Computed properties of BiSbSTe2 (Cm)

The starting structure is that of Sb2Te3 (R-3m), with 1/3 of the Te replaced by S and 1/2 of the Sb replaced by Bi in one ordered arrangement.

Method
Structure relaxed by PBEsol in the program VASP. Also run on that structure: the hybrid HSE06@PBE (GPAW). Relaxed separately: the machine-learned potential PET-OMAD-S.

Computing times, on virtual CPUs of a shared server
Method | k-points | One run
PBEsol (VASP) | 6×3×6 | not given
HSE06@PBE (GPAW) | 3×2×3 | 4 min on 4 CPUs
PET-OMAD-S | n/a | under 1 s on 1 CPU
One run is the wall time to compute the 10-atom cell from scratch, at fixed geometry with those k-points, plus any analysis of its bands, orbitals and charges, which differs between methods.

Spin-orbit coupling is left out of the properties listed below, though the crystal holds Bi and Te. The formation energy's elemental references include the S8 molecule.

Structure
data_BiSbSTe2
_symmetry_space_group_name_H-M 'Cm'
_symmetry_Int_Tables_number 8
_cell_length_a 19.895
_cell_length_b 4.181
_cell_length_c 7.256
_cell_angle_alpha 90
_cell_angle_beta 97.55
_cell_angle_gamma 90
loop_
_atom_site_label
_atom_site_fract_x
_atom_site_fract_y
_atom_site_fract_z
S1 0.8316 0 0.6183
S2 0.4946 0 0.5043
Sb1 0.4021 0 0.784
Sb2 0.6007 0 0.2046
Te1 0.6776 0 0.8897
Te2 0.9971 0 0.0025
Te3 0.3167 0 0.0982
Te4 0.19 0 0.3983
Bi1 0.0863 0 0.6785
Bi2 0.9032 0 0.3216

Stability
At 0 K, PET-OMAD-S finds no imaginary vibration in a supercell of 80 atoms.

Properties
Property | PBEsol | HSE06@PBE | PET-OMAD-S
Band gap (eV) | 0.29 | 0.60 | n/a
Formation energy (eV/atom) | −0.201 | n/a | −0.211
Volume per atom (Å³) | 29.92 | n/a | 29.87
Bulk modulus (GPa) | n/a | n/a | 29

The PBEsol gap is so narrow that the bands may be crossed or inverted.